Relaxed structures: LaN

In LaN, a fraction x of the N atoms was replaced by As. Every composition used one cell of 8 atoms with 4 of these sites, and the atoms and the lattice relaxed.

La2AsN (P4/mmm), relaxed in PBE (VASP):
{"group": "P4/mmm", "cell": {"a": 4.112, "c": 5.845}, "sites": [["As", "1b", 0, 0, 0.5], ["La", "1a", 0, 0, 0], ["La", "1d", 0.5, 0.5, 0.5], ["N", "1c", 0.5, 0.5, 0]]}
